Computed properties of MgCo3O4 (P2/m)

This crystal was built from CdZn3O4 (P4/mmm; itself made from ZnO by substitution) by replacing Cd by Mg, then replacing Zn by Co.

The DFT code relaxed the cell in PBEsol, with the DFT code's soft PAW datasets, plane waves to 420 eV, Gaussian smearing of 0.1 eV.

Computing times, on virtual CPUs of a shared Intel Xeon (Granite Rapids) server
Method | k-points | One run
PBEsol | 10×5×4 | 1.7 min on 6 CPUs
One run is the wall time to compute the 16-atom cell from scratch, at fixed geometry with those k-points, plus any analysis of its bands, orbitals and charges, which differs between methods.

The density of states is a broadened average over interpolated bands, and can be 20% or more from the value at the Fermi level itself. PBEsol often misses the gap of magnetic compounds like this one. Bulk MgCo3O4 was computed with one antiparallel order, which can lower its symmetry. At its relaxed geometry under PBEsol, the parallel order ends about 225 meV per magnetic atom higher, and no other order was tried.

Monoclinic, P2/m (No. 10), with a = 3.028 Å, b = 2.863 Å, c = 8.284 Å, β = 95.2°
O 2m (0.059, 0, 0.252), 1h (1/2, 1/2, 1/2), 1e (1/2, 1/2, 0)
Co 2n (0.568, 1/2, 0.259), 1c (0, 0, 1/2)
Mg 1a (0, 0, 0)

Method | Formation energy (eV/atom) | Volume per atom (Å³) | Density of states within 0.4 eV of E_F (states/eV per atom)
PBEsol | −1.167 | 8.94 | 0.72

It has no band gap in PBEsol, and the states at the Fermi level are mainly Co d. r2SCAN in a DFT program has no result, as it didn't converge within the allowed steps.

The machine-learned potential PET-OMat-S relaxes the crystal into a higher symmetry, or very nearly so.